Orthorhombic Hg4MgZnSe4Te2 from first principles

Hg4MgZnSe4Te2 was derived from Cd2ZnSe2Te (I-4m2; itself made from CdSe by substitution) by replacing Cd by Hg, then replacing 50% of the Zn by Mg in an ordered pattern.

r2SCAN: meta-GGA DFT (our DFT code), gave the structure
HSE06: hybrid DFT (VASP), relaxed for itself
PBEsol: plane-wave DFT (our DFT code), relaxed for itself

Computing times, on virtual CPUs of a shared AMD EPYC server
Method | k-points | One run
r2SCAN (our DFT code) | 5×5×5 | 2.8 min on 1 CPU
r2SCAN (VASP) | 5×5×5 | not given
PBEsol (our DFT code) | 5×5×5 | 1.8 min on 1 CPU
LAK (VASP) | 5×5×5 | not given
revPBE0 (our DFT code) | 3×3×3 | 2.1 min on 2 CPUs
HSE06 (VASP) | 3×3×3 | not given
One run is the wall time to compute the 12-atom cell from scratch, at fixed geometry with those k-points, plus any analysis of its bands, orbitals and charges, which differs between methods. Semilocal runs correct the energies, forces and stresses of revPBE0 (our DFT code) and HSE06 (VASP) for a coarse k-mesh, and a single run's time leaves them out.

Spin-orbit coupling is left out of the properties listed below, though the crystal holds Hg and Te. The HSE06 k-mesh is coarse, which can put its gap about 0.1 eV off.

The crystal is orthorhombic (C222). Its primitive cell in POSCAR format:
Hg4MgZnSe4Te2
1.0
-4.3884 4.3884 0
-4.3862 -4.3862 0
2.1931 2.1931 9.2141
Mg Zn Se Hg Te
1 1 4 4 2
Direct
0 0 0
0.5 0.5 0
0.7407 0.1869 0.8596
0.2593 0.6727 0.8596
0.7407 0.8131 0.1404
0.2593 0.3273 0.1404
0 0.3465 0.693
0.5 0.8437 0.6873
0.5 0.1563 0.3127
0 0.6535 0.307
0.754 0.5 0.5
0.246 0 0.5

At 0 K, r2SCAN finds no imaginary vibration at the zone centre, though local-orbital vdW-DF-cx in the program SIESTA finds a vibration that is very soft or unstable.

Property | Method and value
Band gap (eV) | r2SCAN gives 0.08, HSE06 gives 0.49, PBEsol gives 0.00
Formation energy (eV/atom) | r2SCAN gives −0.507, HSE06 gives −0.548, PBEsol gives −0.406
Volume per atom (Å³) | r2SCAN gives 29.56, HSE06 gives 29.63, PBEsol gives 28.93
Bulk modulus (GPa) | PBEsol gives 49

The r2SCAN gap is so narrow that the bands may be crossed or inverted. revPBE0 typically makes a semiconductor's gap 0.6 eV too wide. The hybrid revPBE0 in our DFT code disagrees on the band gap, giving 1.10 eV. GAM in the program VASP disagrees on the volume per atom, giving 32.50 Å³.